Relaxed structures: Ga2SeSTe

Shear strain was applied to Ga2SeSTe between [010] and [001]. The strain is the decrease of the right angle between them, in hundredths of a radian. Indices refer to the conventional cell of the ordered crystal (Cc). On the tetragonal axes of the simpler crystal in which S and Se aren't told apart, [001] is of the type <111> and [010] is of the type <110>. Only the atoms relaxed in the strained cells.

Ga2SeSTe (Cc), relaxed in LAK (VASP):
{"group": "Cc", "cell": {"a": 10.419, "b": 10.37, "c": 7.318, "beta": 133.27}, "sites": [["Ga", "4a", 0.2678, 0.4849, 0.5067], ["Ga", "4a", 0.4862, 0.2629, 0.4989], ["S", "4a", 0.4597, 0.4895, 0.438], ["Se", "4a", 0.229, 0.2465, 0.4581], ["Te", "4a", 0.4827, 0.1247, 0.1991]]}

Ga2SeSTe (Cc), +1.5% shear strain between [010] and [001], relaxed in r2SCAN (VASP):
10
Lattice="-5.0741 3.6621 3.743 5.1294 3.7389 3.7431 -0.0013 -0.1897 -7.4772" pbc="T T T"
Te 0.042 4.207 -2.943
Se -3.84 4.321 -1.084
Ga -1.135 0.777 -0.819
Ga -1.382 4.387 -0.81
S -1.343 2.536 0.643
S -1.143 6.149 0.652
Te 2.589 4.295 0.79
Ga -3.669 2.797 0.854
Ga 1.185 6.436 0.862
Se -3.757 4.407 2.658

Ga2SeSTe (Cc), +1.5% shear strain between [010] and [001], relaxed in PBEsol (VASP):
10
Lattice="-5.0187 3.6063 3.7055 5.0733 3.682 3.7055 -0.0013 -0.1779 -7.4108" pbc="T T T"
Te 0.031 4.114 -2.951
Ga -3.891 2.658 -2.858
Se -3.829 4.299 -1.074
Ga -1.114 0.768 -0.817
Ga -1.376 4.33 -0.813
S -1.316 2.505 0.658
S -1.143 6.067 0.666
Ga -3.639 2.757 0.843
Te 2.572 4.19 0.75
Se -3.685 4.378 2.638

Ga2SeSTe (Cc), +3% shear strain between [010] and [001], relaxed in r2SCAN (VASP):
10
Lattice="-5.0465 3.6237 3.743 5.157 3.7773 3.7432 -0.0027 -0.1897 -7.4772" pbc="T T T"
Te 0.08 4.22 -2.94
Se -3.815 4.298 -1.085
Ga -1.354 4.38 -0.807
S -1.325 2.521 0.639
S -1.096 6.143 0.655
Te 2.628 4.301 0.789
Ga -3.65 2.772 0.852
Ga 1.233 6.443 0.864
Se -3.725 4.374 2.661
Ga 4.031 4.542 2.92

Ga2SeSTe (Cc), +3% shear strain between [010] and [001], relaxed in PBEsol (VASP):
10
Lattice="-4.9913 3.5684 3.7055 5.1007 3.7198 3.7055 -0.0027 -0.1779 -7.4108" pbc="T T T"
Te 0.071 4.127 -2.944
Se -3.803 4.274 -1.076
Ga -1.109 0.756 -0.822
Ga -1.348 4.324 -0.809
S -1.299 2.491 0.654
Te 2.613 4.193 0.745
S -1.097 6.063 0.669
Ga -3.62 2.733 0.842
Ga 1.23 6.345 0.849
Se -3.655 4.346 2.64

Ga2SeSTe (Cc), +4.5% shear strain between [010] and [001], relaxed in r2SCAN (VASP):
10
Lattice="-5.0189 3.5854 3.7429 5.1847 3.8156 3.7432 -0.004 -0.1897 -7.4772" pbc="T T T"
Te 0.123 4.232 -2.935
Se -3.787 4.272 -1.086
Ga -1.323 4.374 -0.806
S -1.302 2.51 0.635
S -1.054 6.14 0.657
Te 2.666 4.306 0.784
Ga -3.625 2.745 0.852
Ga 1.276 6.448 0.866
Se -3.698 4.34 2.663
Ga 4.06 4.569 2.916

Ga2SeSTe (Cc), +4.5% shear strain between [010] and [001], relaxed in PBEsol (VASP):
10
Lattice="-4.964 3.5306 3.7055 5.128 3.7577 3.7055 -0.004 -0.1779 -7.4108" pbc="T T T"
Te 0.114 4.143 -2.94
Se -3.775 4.251 -1.08
Ga -1.317 4.318 -0.807
S -1.28 2.478 0.649
Te 2.651 4.195 0.743
S -1.053 6.056 0.673
Ga -3.599 2.711 0.84
Ga 1.275 6.349 0.851
Se -3.628 4.313 2.644
Ga 4.021 4.5 2.881

Ga2SeSTe (Cc), +4.5% shear strain between [010] and [001], relaxed in LAK (VASP):
10
Lattice="-5.1004 3.635 3.7918 5.2689 3.8688 3.7918 -0.0041 -0.183 -7.5838" pbc="T T T"
Te 0.118 4.296 -2.976
Ga -3.959 2.685 -2.926
Se -3.834 4.334 -1.107
Ga -1.131 0.771 -0.83
Ga -1.342 4.442 -0.803
S -1.353 2.549 0.63
S -1.042 6.239 0.646
Ga -3.698 2.787 0.839
Te 2.702 4.371 0.808
Se -3.77 4.385 2.691
